Relaxed structures: Zn3O2S

Hydrostatic pressure was applied to Zn3O2S. The atoms and the lattice relaxed at each pressure.

Zn3O2S (Imm2), at 3 GPa, relaxed in PBE (GPAW):
{"group": "Imm2", "cell": {"a": 3.446, "b": 10.342, "c": 4.764}, "sites": [["O", "4d", 0, 0.1722, 0.2506], ["S", "2b", 0, 0.5, 0.2453], ["Zn", "2a", 0, 0, 0.0614], ["Zn", "4d", 0, 0.3154, 0.971]]}

Zn3O2S (Imm2), at 6 GPa, relaxed in PBE (GPAW):
{"group": "Imm2", "cell": {"a": 3.424, "b": 10.276, "c": 4.708}, "sites": [["O", "4d", 0, 0.1724, 0.749], ["S", "2b", 0, 0.5, 0.7551], ["Zn", "2a", 0, 0, 0.9375], ["Zn", "4d", 0, 0.3154, 0.0297]]}

Zn3O2S (Imm2), at 12 GPa, relaxed in PBE (GPAW):
{"group": "Imm2", "cell": {"a": 3.394, "b": 10.182, "c": 4.593}, "sites": [["O", "4d", 0, 0.1727, 0.7484], ["S", "2b", 0, 0.5, 0.7558], ["Zn", "2a", 0, 0, 0.9349], ["Zn", "4d", 0, 0.3155, 0.0312]]}
